Cd2Ni2Ta2O9 (P-3c1)

The starting structure is that of Mn2Zn2Nb2O9 (P3c1), with Zn replaced by Ni, Mn replaced by Cd, and Nb replaced by Ta.

Method
VASP relaxed the atoms and the lattice in PBE+U, with PBE PAW potentials (O, Ni_pv, Cd, Ta_pv), a 520 eV cutoff, Gaussian smearing of 0.05 eV, U = 6.2 eV on Ni d and 5×5×2 k-points along the computed cell's own vectors. r2SCAN was run once at that geometry, with no U, from the same starting spins. The spins are collinear and spin–orbit coupling is left out, so no moment has an orbital part. An atom's moment is the part within a sphere round it, so the atoms' moments needn't add up to the cell's. In a test, such moments on V to Ni lay typically 0.2 to 0.4 μB from measured ordered moments. In a test, a search of spin orders like the one below ended with antiparallel spins for three in four known antiferromagnets, and with parallel ones for seven in eight ferromagnets.

Computing times, on virtual CPUs of a shared server
Method | k-points | Work | Runs | Total CPU time
PBE+U (VASP) | 5×5×2 | 1 cell of 30 atoms, relaxed | 4 | 2.4 h
r2SCAN (VASP) | 5×5×2 | 1 cell of 30 atoms, fixed geometry | 1 | 78 min
A total includes any relaxation, mostly from another method's geometry, and further runs for band edges, spin states, other properties or references, whose cells and meshes can differ.

The PBE+U formation energy is against the pure elements, each relaxed by the same method but with no U on Ni. It includes the fitted corrections of Wang et al. (2021) that the Materials Project uses: −0.687 eV for each O and −2.541 eV for each Ni. In a test on known compounds, such values lay typically 0.05 eV per atom from measured enthalpies, and over 0.18 in one case of ten. It doesn't show whether the crystal is stable against other compounds.

Structure
The crystal is trigonal (P-3c1). Its 30-atom cell in fractional coordinates:
a, b, c = 5.344, 5.344, 14.917 Å; α, β, γ = 90°, 90°, 120°
O 0.7055 0.6581 0.596
O 0 0.7126 0.753
O 0.6581 0.9526 0.41
O 0.2945 0.3419 0.41
O 0.9526 0.2945 0.596
O 0.7126 0.7126 0.253
O 0.0474 0.3419 0.91
O 0.3419 0.0474 0.596
O 0.3419 0.2945 0.096
O 0.0474 0.7055 0.41
O 0.6581 0.7055 0.91
O 0.7055 0.0474 0.096
O 0.7126 0 0.753
O 0.2874 0.2874 0.753
O 0.2874 0 0.253
O 0.9526 0.6581 0.096
O 0 0.2874 0.253
O 0.2945 0.9526 0.91
Ni 0.6667 0.3333 0.6906
Ni 0.3333 0.6667 0.3154
Ni 0.3333 0.6667 0.8154
Ni 0.6667 0.3333 0.1906
Cd 0.3333 0.6667 0.0286
Cd 0.3333 0.6667 0.5286
Cd 0.6667 0.3333 0.9774
Cd 0.6667 0.3333 0.4774
Ta 0 0 0.6533
Ta 0 0 0.1533
Ta 0 0 0.8527
Ta 0 0 0.3527

Spin moments in μB, in the same order of atoms:
PBE+U: 0.03 0.05 0.03 0.03 0.03 0.05 0.03 0.03 0.03 0.03 0.03 0.03 0.05 0.05 0.05 0.03 0.05 0.03 1.80 1.80 1.80 1.80 0.00 0.00 0.00 0.00 0.01 0.01 0.01 0.01
r2SCAN: 0.04 0.08 0.04 0.04 0.04 0.08 0.04 0.04 0.04 0.04 0.04 0.04 0.08 0.08 0.08 0.04 0.08 0.04 1.69 1.69 1.69 1.69 0.00 0.00 0.00 0.00 0.01 0.01 0.01 0.01

Results
Property | Method and value
Net spin moment of the 30-atom cell | PBE+U gives 8.00 μB, r2SCAN gives 8.00 μB
Formation energy | PBE+U gives −2.268 eV/atom
Volume | PBE+U gives 12.30 Å³ per atom

In PBE+U the state given has parallel spins, and a gap at the computed k-points. Its spins started with sizes of 3 μB on Ni. The crystal was first relaxed from a start with parallel spins, and two other patterns of signs were then tried at that geometry. The first state is the one given. The nearest other had antiparallel spins that cancel, and lay within 1 meV per atom of Ni of it, above or below. So small a difference leaves the true order open. The relaxation kept the symmetry of the atoms and their starting spins. Any distortions of under 0.02 Å were then averaged out. The crystal started in the space group P3c1 and ended in P-3c1.